W2MoGe2Si4 (Imm2)

The starting structure is that of WSi2 (I4/mmm), with 1/3 of the Si replaced by Ge and 1/3 of the W replaced by Mo in one ordered arrangement.

The DFT code relaxed the cell in PBE, with the DFT code's soft PAW datasets, plane waves to 420 eV, Gaussian smearing of 0.1 eV. A copy was also relaxed with the machine-learned potential SevenNet-l3i5.

Computing times, on virtual CPUs of a shared Intel Xeon (Granite Rapids) server
Method | k-points | One run
PBE | 10×10×10 | 3.2 min on 2 CPUs
r2SCAN | 10×10×10 | 2.4 min on 2 CPUs
SevenNet-l3i5 | n/a | under 1 s on 1 CPU
One run is the wall time to compute the 9-atom cell from scratch, at fixed geometry with those k-points, plus any analysis of its bands, orbitals and charges, which differs between methods.

The density of states is a broadened average over interpolated bands, and can be 20% or more from the value at the Fermi level itself. The orbitals' densities at the program's own Fermi level add up to more than the PBE density of states. Two such values in three are over 10% too low, and some by half.

Method | Formation energy (eV/atom) | Volume per atom (Å³) | Bulk modulus (GPa) | Density of states at E_F (states/eV per atom)
PBE | −0.241 | 14.22 | n/a | 0.13
SevenNet-l3i5 | −0.261 | 14.26 | 218 | n/a

It has no band gap in PBE, and the states at the Fermi level are mainly W d and Mo d.

At 0 K, SevenNet-l3i5 finds no imaginary vibration in a supercell of 18 atoms.

data_W2MoGe2Si4
_symmetry_space_group_name_H-M 'Imm2'
_symmetry_Int_Tables_number 44
_cell_length_a 3.264
_cell_length_b 9.799
_cell_length_c 8.005
_cell_angle_alpha 90
_cell_angle_beta 90
_cell_angle_gamma 90
loop_
_atom_site_label
_atom_site_fract_x
_atom_site_fract_y
_atom_site_fract_z
Si1 0 0 0.658
Si2 0 0 0.3354
Si3 0 0.337 0.6653
Ge1 0 0.3341 0.3346
Mo1 0 0 0.0069
W1 0 0.3354 0.9999